Computed properties of ZrFe6Si3Ge3 (P3m1)

ZrFe6Si3Ge3 was derived from ZrFe6Ge6 (P6/mmm) by replacing 50% of the Ge by Si in an ordered pattern.

Method
GPAW relaxed the cell in PBEsol, with GPAW's PBE PAW data sets, plane waves to 550 eV, Gaussian smearing of 0.1 eV. That geometry also served for LDA (VASP). A copy was also relaxed with the machine-learned potential MACE-MPA-0.

Computing times, on virtual CPUs of a shared Intel Xeon server
Method | k-points | One run
PBEsol (GPAW) | 7×7×4 | 1.8 min on 8 CPUs
LDA (VASP) | 7×7×4 | not given
TPSS (VASP) | 7×7×4 | not given
MACE-MPA-0 | n/a | under 1 s on 1 CPU
One run is the wall time to compute the 13-atom cell from scratch, at fixed geometry with those k-points, plus any analysis of its bands, orbitals and charges, which differs between methods.

Bulk ZrFe6Si3Ge3 was computed with parallel spins. At its relaxed geometry under PBEsol, one antiparallel start ends about 20 meV per magnetic atom lower, so the moment, gap and stability given are not the ground state's.

Properties
Method | Formation energy (eV/atom) | Spin moment per atom (μB) | Volume per atom (Å³) | Bulk modulus (GPa)
PBEsol | −0.459 | 0.58 | 12.59 | n/a
MACE-MPA-0 | −0.354 | n/a | 13.05 | 152
LDA | n/a | 0.51 | n/a | n/a

It has no band gap in PBEsol, and the states at the Fermi level are mainly Fe d.

Stability
At 0 K, MACE-MPA-0 finds no imaginary vibration in a supercell of 52 atoms. Its PBEsol energy of mixing from ZrFe6Ge6 and ZrFe6Si6 in the P6/mmm structure is +12 meV/atom.

Structure
The crystal is trigonal (P3m1). Its primitive cell in extended XYZ format, in Å:
13
Lattice="0 -4.2546 2.4564 0 4.2546 2.4564 -7.8321 0 0" pbc="T T T"
Fe -1.947 2.127 1.229
Fe -1.947 2.127 3.684
Fe -1.947 0 2.456
Fe -5.867 2.127 3.684
Fe -5.867 0 2.456
Fe -5.867 2.127 1.228
Ge -7.822 -1.418 2.456
Ge -2.724 0 0
Ge -3.916 1.418 2.456
Si -7.822 1.418 2.456
Si -3.918 -1.418 2.456
Si -5.175 0 0
Zr -0.007 0 0